Computed properties of HfTiB4 (Pmmm)

This crystal was derived from HfZrB4 (Pmmm) by replacing Zr by Ti.

r2SCAN: meta-GGA DFT (our DFT code), gave the structure
HSE06: hybrid DFT (our DFT code), relaxed for itself

Computing times, on virtual CPUs of a shared AMD EPYC server
Method | k-points | One run
r2SCAN (our DFT code) | 11×10×6 | 26 s on 1 CPU
r2SCAN+SOC (our DFT code) | 11×10×6 | 58 s on 1 CPU
mBEEF (VASP) | 11×10×6 | not given
HSE06 (our DFT code) | 9×8×5 | 37 s on 2 CPUs
One run is the wall time to compute the 6-atom cell from scratch, at fixed geometry with those k-points, plus any analysis of its bands, orbitals and charges, which differs between methods.

The plasma energy is the unscreened one, from the bands' slopes on the Fermi surface, which was sampled on a fine grid of its own, and not on the k-mesh. It is not the plasmon's energy, which is shifted by transitions between bands. Among metals that have been measured, Drude fits to optical data mostly come within 10% of such values for simple and noble metals. They are up to about 40% lower for transition metals and their compounds, and lower still for strongly correlated ones. The mean over directions is a root mean square. Spin-orbit coupling can matter with Hf: in tests on metals with 5d elements, it lowered the plasma energy by 5% typically and 17% at most. The resistivity is only the part that phonons cause in a perfect, ordered crystal, by the Boltzmann equation with harmonic phonons and no thermal expansion. In tests, half of 74 compounds measured 1.1 to 2 times r2SCAN's value, or 1.2 to 2.1 times PBEsol's, in part from their defects. A quarter measured more, carbides often several times as much, and a few about a third less than was computed. Spin-orbit coupling is left out, and can matter with Hf: in tests with Ta, W, Re, Ir and Pt, leaving it out put the resistivity 4 to 36% low. The mean over directions is the inverse of the mean conductivity, and is near a polycrystal's value. HSE06 tends to make a metal's bands too wide and its moments too large, so a GGA is often nearer to measurement.

Property | r2SCAN | HSE06
Formation energy (eV/atom) | −1.072 | −1.094
Volume per atom (Å³) | 9.24 | 9.18
Resistivity from phonons at 300 K (mean over directions), in μΩ cm | 6.37 | n/a
Drude plasma energy (mean over directions), in eV | 4.02 | n/a

It has no band gap in r2SCAN, and the states at the Fermi level are mainly Ti d and Hf d. It has none in HSE06 either.

A sample of this composition has been made, with a cell that fits P6/mmm (quoted by Chang, 1966).

At 0 K, r2SCAN finds no imaginary vibration in a supercell of 192 atoms.

The crystal is orthorhombic (Pmmm). Its primitive cell in POSCAR format:
HfTiB4
1.0
3.0853 0 0
0 3.3689 0
0 0 5.3363
B Ti Hf
4 1 1
Direct
0 0.5 0.3377
0 0.5 0.6623
0.5 0.5 0.1721
0.5 0.5 0.8279
0.5 0 0.5
0 0 0